Relaxed structures: FeBi3O7

In FeBi3O7, every Bi atom was replaced by P or As. Each began in the structure of FeBi3O7, and the atoms and the lattice relaxed within its symmetry.

FeBi3O7 (C2221), spin-polarized, not the ground state, unstable to distortion according to a learned potential, relaxed in r2SCAN (VASP):
{"group": "C222_1", "cell": {"a": 7.69, "b": 10.497, "c": 7.47}, "sites": [["Bi", "4a", 0.0482, 0, 0.5], ["Bi", "8c", 0.2321, 0.269, 0.2618], ["Fe", "4a", 0.0035, 0.5, 0.5], ["O", "4b", 0, 0.1363, 0.75], ["O", "4b", 0, 0.1414, 0.25], ["O", "4b", 0, 0.4446, 0.25], ["O", "8c", 0.1643, 0.3721, 0.5381], ["O", "8c", 0.195, 0.3815, 0.9676]]}

FeBi3O7 (C2221), spin-polarized, not the ground state, unstable to distortion according to a learned potential, relaxed in rMS-RPBEl (VASP):
{"group": "C222_1", "cell": {"a": 7.793, "b": 10.624, "c": 7.445}, "sites": [["Bi", "4a", 0.0551, 0, 0.5], ["Bi", "8c", 0.2308, 0.2714, 0.2647], ["Fe", "4a", 0.0041, 0.5, 0.5], ["O", "4b", 0, 0.1343, 0.75], ["O", "4b", 0, 0.1436, 0.25], ["O", "4b", 0, 0.4447, 0.25], ["O", "8c", 0.1606, 0.3755, 0.538], ["O", "8c", 0.1913, 0.3822, 0.9683]]}

FeBi3O7 (C2221), spin-polarized, not the ground state, unstable to distortion according to a learned potential, relaxed in AM05 (SIESTA):
{"group": "C222_1", "cell": {"a": 7.68, "b": 10.608, "c": 7.447}, "sites": [["Bi", "4a", 0.0442, 0, 0.5], ["Bi", "8c", 0.2301, 0.2722, 0.2607], ["Fe", "4a", 0.0024, 0.5, 0.5], ["O", "4b", 0, 0.134, 0.75], ["O", "4b", 0, 0.1388, 0.25], ["O", "4b", 0, 0.4446, 0.25], ["O", "8c", 0.1633, 0.378, 0.5379], ["O", "8c", 0.1903, 0.3827, 0.9725]]}

FeP3O7 (C2221), not the ground state, unstable to distortion according to a learned potential, relaxed in AM05 (SIESTA) (doubtful):
{"group": "C222_1", "cell": {"a": 6.774, "b": 9.51, "c": 6.731}, "sites": [["Fe", "4a", 0.0133, 0.5, 0.5], ["O", "4b", 0, 0.1555, 0.25], ["O", "4b", 0, 0.1888, 0.75], ["O", "4b", 0, 0.4273, 0.25], ["O", "8c", 0.2069, 0.3657, 0.5521], ["O", "8c", 0.2134, 0.3914, 0.9298], ["P", "4a", 0.0832, 0, 0.5], ["P", "8c", 0.2449, 0.2299, 0.2407]]}

FeAs3O7 (C2221), spin-polarized, not the ground state, unstable to distortion according to a learned potential, relaxed in r2SCAN (VASP) (doubtful):
{"group": "C222_1", "cell": {"a": 6.932, "b": 9.891, "c": 7.586}, "sites": [["As", "4a", 0.0817, 0, 0.5], ["As", "8c", 0.2148, 0.2783, 0.3098], ["Fe", "4a", 0.0185, 0.5, 0.5], ["O", "4b", 0, 0.1667, 0.75], ["O", "4b", 0, 0.1795, 0.25], ["O", "4b", 0, 0.4241, 0.25], ["O", "8c", 0.1886, 0.349, 0.5198], ["O", "8c", 0.2244, 0.3945, 0.9189]]}

FeAs3O7 (C2221), spin-polarized, not the ground state, unstable to distortion according to a learned potential, relaxed in rMS-RPBEl (VASP) (doubtful):
{"group": "C222_1", "cell": {"a": 7.116, "b": 9.777, "c": 7.319}, "sites": [["As", "4a", 0.0698, 0, 0.5], ["As", "8c", 0.2123, 0.2853, 0.3141], ["Fe", "4a", 0.003, 0.5, 0], ["O", "4b", 0, 0.1397, 0.75], ["O", "4b", 0, 0.1817, 0.25], ["O", "4b", 0, 0.4364, 0.25], ["O", "8c", 0.1636, 0.3609, 0.5363], ["O", "8c", 0.2254, 0.3845, 0.9431]]}

FeAs3O7 (C2221), spin-polarized, not the ground state, unstable to distortion according to a learned potential, relaxed in AM05 (SIESTA):
{"group": "C222_1", "cell": {"a": 7.171, "b": 9.728, "c": 6.939}, "sites": [["As", "4a", 0.0575, 0, 0.5], ["As", "8c", 0.2265, 0.271, 0.2851], ["Fe", "4a", 0.0066, 0.5, 0.5], ["O", "4b", 0, 0.1341, 0.75], ["O", "4b", 0, 0.1615, 0.25], ["O", "4b", 0, 0.4369, 0.25], ["O", "8c", 0.1724, 0.3634, 0.5385], ["O", "8c", 0.2095, 0.3826, 0.951]]}
